Relaxed structures: W4S5Se3

One point defect at a time was put into W4S5Se3: S vacancy (site 1 of 5); Se vacancy (site 2 of 3); W interstitial. The perfect cell has 36 atoms. Its lattice was held, and the atoms relaxed.

A neutral S vacancy (site 1 of 5) in W4S5Se3 (P3m1), 36-atom cell, relaxed in PBE+D3(BJ) (GPAW):
{"group": "P31m", "cell": {"a": 5.539, "c": 24.744}, "sites": [["S", "1a", 0, 0, 0.8046], ["S", "2b", "1/3", "2/3", 0.444], ["S", "2b", "1/3", "2/3", 0.8046], ["S", "3c", 0, 0.6666, 0.687], ["S", "3c", 0, 0.6668, 0.1918], ["S", "3c", 0, 0.6671, 0.5609], ["Se", "1a", 0, 0, 0.3121], ["Se", "1a", 0, 0, 0.9369], ["Se", "2b", "1/3", "2/3", 0.3131], ["Se", "2b", "1/3", "2/3", 0.9369], ["Se", "3c", 0, 0.6666, 0.0595], ["W", "1a", 0, 0, 0.1292], ["W", "1a", 0, 0, 0.624], ["W", "2b", "1/3", "2/3", 0.1293], ["W", "2b", "1/3", "2/3", 0.6239], ["W", "3c", 0, 0.6667, 0.8672], ["W", "3c", 0, 0.674, 0.382]]}

A neutral Se vacancy (site 2 of 3) in W4S5Se3 (P3m1), 36-atom cell, relaxed in PBE+D3(BJ) (GPAW):
{"group": "P31m", "cell": {"a": 5.539, "c": 24.744}, "sites": [["S", "1a", 0, 0, 0.1925], ["S", "1a", 0, 0, 0.5615], ["S", "1a", 0, 0, 0.6875], ["S", "2b", "1/3", "2/3", 0.1903], ["S", "2b", "1/3", "2/3", 0.5615], ["S", "2b", "1/3", "2/3", 0.6875], ["S", "3c", 0, 0.3333, 0.4439], ["S", "3c", 0, 0.3336, 0.8052], ["Se", "2b", "1/3", "2/3", 0.0593], ["Se", "3c", 0, 0.3324, 0.9375], ["Se", "3c", 0, 0.3334, 0.3116], ["W", "1a", 0, 0, 0.3814], ["W", "1a", 0, 0, 0.8676], ["W", "2b", "1/3", "2/3", 0.3814], ["W", "2b", "1/3", "2/3", 0.8678], ["W", "3c", 0, 0.3217, 0.1287], ["W", "3c", 0, 0.3333, 0.6245]]}

A neutral W interstitial in W4S5Se3 (P3m1), 36-atom cell, spin-polarized, relaxed in PBE+D3(BJ) (GPAW):
{"group": "P31m", "cell": {"a": 5.539, "c": 24.744}, "sites": [["S", "1a", 0, 0, 0.1941], ["S", "2b", "1/3", "2/3", 0.1942], ["S", "3c", 0, 0.3337, 0.4452], ["S", "3c", 0, 0.3429, 0.8063], ["S", "3c", 0, 0.6564, 0.6888], ["S", "3c", 0, 0.6705, 0.5613], ["Se", "1a", 0, 0, 0.0618], ["Se", "2b", "1/3", "2/3", 0.0617], ["Se", "3c", 0, 0.3305, 0.9404], ["Se", "3c", 0, 0.3332, 0.313], ["W", "1a", 0, 0, 0.3828], ["W", "1a", 0, 0, 0.6253], ["W", "1a", 0, 0, 0.7473], ["W", "1a", 0, 0, 0.8694], ["W", "2b", "1/3", "2/3", 0.3827], ["W", "2b", "1/3", "2/3", 0.6236], ["W", "2b", "1/3", "2/3", 0.8702], ["W", "3c", 0, 0.3339, 0.1316]]}
